Relaxed structures: Ti2CoCu

In Ti2CoCu, every Co atom was replaced by Al, Ni or Ir. Each began in the structure of Ti2CoCu, and the atoms and the lattice relaxed within its symmetry.

Ti2NiCu (P4/mmm), unstable to distortion according to a learned potential, relaxed in PBEsol (VASP):
{"group": "P4/mmm", "cell": {"a": 2.984, "c": 6.077}, "sites": [["Cu", "1a", 0, 0, 0], ["Ni", "1b", 0, 0, 0.5], ["Ti", "2h", 0.5, 0.5, 0.2574]]}

Ti2AlCu (P4/mmm), held on the lattice of Ti2CoCu, relaxed in PBEsol (VASP):
{"group": "P4/mmm", "cell": {"a": 2.925, "c": 6.218}, "sites": [["Al", "1b", 0, 0, 0.5], ["Cu", "1a", 0, 0, 0], ["Ti", "2h", 0.5, 0.5, 0.2359]]}
